Relaxed structures: KBr

Hydrostatic pressure was applied to KBr. The atoms and the lattice relaxed at each pressure.

KBr (Fm-3m), relaxed in r2SCAN+D3(BJ) (GPAW):
{"group": "Fm-3m", "cell": {"a": 6.537}, "sites": [["Br", "4b", 0, 0, 0.5], ["K", "4a", 0, 0, 0]]}

KBr (Fm-3m), at 1.5 GPa, relaxed in PBEsol (VASP):
{"group": "Fm-3m", "cell": {"a": 6.385}, "sites": [["Br", "4b", 0, 0, 0.5], ["K", "4a", 0, 0, 0]]}

KBr (Fm-3m), at 1.5 GPa, relaxed in PBE (Quantum ESPRESSO):
{"group": "Fm-3m", "cell": {"a": 6.506}, "sites": [["Br", "4b", 0, 0, 0.5], ["K", "4a", 0, 0, 0]]}

KBr (Fm-3m), at 1.5 GPa, relaxed in r2SCAN+D3(BJ) (GPAW):
{"group": "Fm-3m", "cell": {"a": 6.382}, "sites": [["Br", "4b", 0, 0, 0.5], ["K", "4a", 0, 0, 0]]}

KBr (Fm-3m), at 3 GPa, relaxed in PBEsol (VASP):
{"group": "Fm-3m", "cell": {"a": 6.262}, "sites": [["Br", "4b", 0, 0, 0.5], ["K", "4a", 0, 0, 0]]}

KBr (Fm-3m), at 3 GPa, relaxed in PBE (Quantum ESPRESSO):
{"group": "Fm-3m", "cell": {"a": 6.369}, "sites": [["Br", "4b", 0, 0, 0.5], ["K", "4a", 0, 0, 0]]}

KBr (Fm-3m), at 3 GPa, relaxed in r2SCAN+D3(BJ) (GPAW):
{"group": "Fm-3m", "cell": {"a": 6.269}, "sites": [["Br", "4b", 0, 0, 0.5], ["K", "4a", 0, 0, 0]]}

KBr (Fm-3m), at 6 GPa, relaxed in PBEsol (VASP):
{"group": "Fm-3m", "cell": {"a": 6.087}, "sites": [["Br", "4b", 0, 0, 0.5], ["K", "4a", 0, 0, 0]]}

KBr (Fm-3m), at 6 GPa, relaxed in PBE (Quantum ESPRESSO):
{"group": "Fm-3m", "cell": {"a": 6.176}, "sites": [["Br", "4b", 0, 0, 0.5], ["K", "4a", 0, 0, 0]]}

KBr (Fm-3m), at 6 GPa, relaxed in r2SCAN+D3(BJ) (GPAW):
{"group": "Fm-3m", "cell": {"a": 6.103}, "sites": [["Br", "4b", 0, 0, 0.5], ["K", "4a", 0, 0, 0]]}
